Relaxed structures: NbN

Biaxial strain was applied to NbN in the (11-20) plane. Positive strain is tensile. The atoms and the rest of the lattice relaxed, so that the only stress is the imposed one.

NbN (P-6m2), relaxed in revPBE (VASP):
{"group": "P-6m2", "cell": {"a": 2.969, "c": 2.891}, "sites": [["N", "1a", 0, 0, 0], ["Nb", "1d", "1/3", "2/3", 0.5]]}

NbN (P-6m2), -2% biaxial strain in the (11-20) plane, relaxed in PBEsol (our DFT code):
{"group": "Amm2", "cell": {"a": 2.799, "b": 2.976, "c": 4.982}, "sites": [["N", "2a", 0, 0, 0.3321], ["Nb", "2b", 0.5, 0, 0.6679]]}

NbN (P-6m2), -2% biaxial strain in the (11-20) plane, relaxed in revPBE (VASP):
{"group": "Amm2", "cell": {"a": 2.833, "b": 3.008, "c": 5.04}, "sites": [["N", "2a", 0, 0, 0.3323], ["Nb", "2b", 0.5, 0, 0.6677]]}

NbN (P-6m2), -1% biaxial strain in the (11-20) plane, relaxed in PBEsol (our DFT code):
{"group": "Amm2", "cell": {"a": 2.828, "b": 2.953, "c": 5.033}, "sites": [["N", "2a", 0, 0, 0.3328], ["Nb", "2b", 0.5, 0, 0.6672]]}

NbN (P-6m2), -1% biaxial strain in the (11-20) plane, relaxed in revPBE (VASP):
{"group": "Amm2", "cell": {"a": 2.862, "b": 2.987, "c": 5.091}, "sites": [["N", "2a", 0, 0, 0.3329], ["Nb", "2b", 0.5, 0, 0.6671]]}

NbN (P-6m2), +1% biaxial strain in the (11-20) plane, relaxed in PBEsol (our DFT code):
{"group": "Amm2", "cell": {"a": 2.885, "b": 2.918, "c": 5.134}, "sites": [["N", "2a", 0, 0, 0.6663], ["Nb", "2b", 0.5, 0, 0.3337]]}

NbN (P-6m2), +1% biaxial strain in the (11-20) plane, relaxed in revPBE (VASP):
{"group": "Amm2", "cell": {"a": 2.919, "b": 2.953, "c": 5.194}, "sites": [["N", "2a", 0, 0, 0.6664], ["Nb", "2b", 0.5, 0, 0.3336]]}

NbN (P-6m2), +2% biaxial strain in the (11-20) plane, relaxed in PBEsol (our DFT code):
{"group": "Amm2", "cell": {"a": 2.914, "b": 2.903, "c": 5.185}, "sites": [["N", "2a", 0, 0, 0.6663], ["Nb", "2b", 0.5, 0, 0.3337]]}

NbN (P-6m2), +2% biaxial strain in the (11-20) plane, relaxed in revPBE (VASP):
{"group": "Amm2", "cell": {"a": 2.948, "b": 2.939, "c": 5.246}, "sites": [["N", "2a", 0, 0, 0.6665], ["Nb", "2b", 0.5, 0, 0.3335]]}

NbN (P-6m2), +2% biaxial strain in the (11-20) plane, relaxed in r2SCAN (our DFT code):
{"group": "Amm2", "cell": {"a": 2.934, "b": 2.923, "c": 5.217}, "sites": [["N", "2a", 0, 0, 0.6665], ["Nb", "2b", 0.5, 0, 0.3335]]}

NbN (P-6m2), +2% biaxial strain in the (11-20) plane, relaxed in PBE (CP2K):
{"group": "Amm2", "cell": {"a": 2.951, "b": 2.941, "c": 5.252}, "sites": [["N", "2a", 0, 0, 0.6664], ["Nb", "2b", 0.5, 0, 0.3336]]}

NbN (P-6m2), +2% biaxial strain in the (11-20) plane, other dimensions held, relaxed in PBEsol (our DFT code):
{"group": "Amm2", "cell": {"a": 2.914, "b": 2.935, "c": 5.185}, "sites": [["N", "2a", 0, 0, 0.6664], ["Nb", "2b", 0.5, 0, 0.3336]]}

NbN (P-6m2), +2% biaxial strain in the (11-20) plane, other dimensions held, relaxed in revPBE (VASP):
{"group": "Amm2", "cell": {"a": 2.948, "b": 2.969, "c": 5.246}, "sites": [["N", "2a", 0, 0, 0.6666], ["Nb", "2b", 0.5, 0, 0.3334]]}
